Relaxed structures: ReSTe

In ReSTe, every Re atom was replaced by Sn, W or Pt. Each began in the structure of ReSTe, and the atoms and the lattice relaxed within its symmetry.

SnSTe (P-6m2), held on the lattice of ReSTe, relaxed in PBE+D3(BJ) (GPAW):
{"group": "P-6m2", "cell": {"a": 3.305, "c": 12.711}, "sites": [["S", "2g", 0, 0, 0.1351], ["Sn", "1b", 0, 0, 0.5], ["Sn", "1c", "1/3", "2/3", 0], ["Te", "2h", "1/3", "2/3", 0.3141]]}
